Relaxed structures: Li2CoTiO4

The Li and Co atoms of Li2CoTiO4 were arranged in different patterns on the sites that they share. All patterns used one cell of 16 atoms with 6 of these sites, and the atoms and the lattice relaxed.

Li2CoTiO4 (P1), Cm order, spin-polarized, relaxed in PBE:
16
Lattice="-4.8849 1.4813 0.0766 -0.0009 5.9224 0.0006 0.949 -2.9619 -5.0083" pbc="T T T"
O -0.407 -0.001 -4.269
O -0.407 2.96 -4.269
Co -1.739 -1.482 -3.833
Co -1.74 1.48 -3.833
O -3.163 0 -3.034
O -3.163 2.961 -3.034
Ti -4.372 1.484 -2.348
Ti -4.372 4.445 -2.347
O -0.729 1.48 -1.933
O -0.729 4.441 -1.932
Li -2.18 2.962 -1.132
Li -2.18 5.923 -1.132
O -3.577 1.481 -0.673
O -3.577 4.442 -0.673
Li -0.054 1.481 0
Li -0.054 4.442 0.001
